GeGaSbS4 (I-4m2)

This crystal was derived from GeBiSbTe4 (I-4m2; itself made from GeSb2Te4 by substitution) by replacing Te by S, then replacing Bi by Ga.

Method
GPAW relaxed the cell in PBE, with GPAW's PBE PAW data sets, plane waves to 550 eV, Gaussian smearing of 0.1 eV. A copy was also relaxed with the machine-learned potential PET-MAD-S 1.6.

Computing times, on virtual CPUs of a shared server
Method | k-points | One run
PBE (GPAW) | 9×9×9 | 4.9 min on 2 CPUs
PET-MAD-S 1.6 | n/a | under 1 s on 1 CPU
One run is the wall time to compute the 7-atom cell from scratch, at fixed geometry with those k-points, plus any analysis of its bands, orbitals and charges, which differs between methods.

A machine-learned potential finds that this structure, once disturbed, distorts and gains at least 111 meV per atom. The density of states is a broadened average over interpolated bands, and can be 20% or more from the value at the Fermi level itself. The formation energy's elemental references include the S8 molecule.

Properties
Property | Method and value
Formation energy (eV/atom) | PBE gives −0.224, PET-MAD-S 1.6 gives −0.252
Volume per atom (Å³) | PBE gives 21.66, PET-MAD-S 1.6 gives 21.31
Density of states at E_F (states/eV per atom) | PBE gives 0.13

It has no band gap in PBE.

Stability
At 0 K, PET-MAD-S 1.6 finds it unstable, with imaginary vibration at the zone centre (down to 168i cm⁻¹).

Structure
data_GeGaSbS4
_symmetry_space_group_name_H-M 'I-4m2'
_symmetry_Int_Tables_number 119
_cell_length_a 5.392
_cell_length_b 5.392
_cell_length_c 10.426
_cell_angle_alpha 90
_cell_angle_beta 90
_cell_angle_gamma 90
loop_
_atom_site_label
_atom_site_fract_x
_atom_site_fract_y
_atom_site_fract_z
Ge1 0 0 0
Sb1 0 0 0.5
S1 0.5 0 0.019
S2 0 0 0.2452
Ga1 0.5 0 0.25